Relaxed structures: CoPd

A uniaxial stress strained CoPd along [0001]. Positive strain is tensile. Indices refer to the conventional cell of the ordered crystal (R-3m). On the cubic axes of the simpler crystal in which Co and Pd aren't told apart, [0001] is of the type <111>. The atoms and the rest of the lattice relaxed, so that the only stress is the imposed one.

CoPd (R-3m), -0.5% uniaxial strain along [0001], spin-polarized, relaxed in PBEsol (GPAW):
{"group": "R-3m", "cell": {"a": 2.645, "c": 12.646}, "sites": [["Co", "3b", 0, 0, 0.5], ["Pd", "3a", 0, 0, 0]]}

CoPd (R-3m), -1.5% uniaxial strain along [0001], spin-polarized, relaxed in PBEsol (GPAW):
{"group": "R-3m", "cell": {"a": 2.652, "c": 12.519}, "sites": [["Co", "3b", 0, 0, 0.5], ["Pd", "3a", 0, 0, 0]]}

CoPd (R-3m), -1.5% uniaxial strain along [0001], other dimensions held, spin-polarized, relaxed in PBEsol (GPAW):
{"group": "R-3m", "cell": {"a": 2.642, "c": 12.519}, "sites": [["Co", "3b", 0, 0, 0.5], ["Pd", "3a", 0, 0, 0]]}
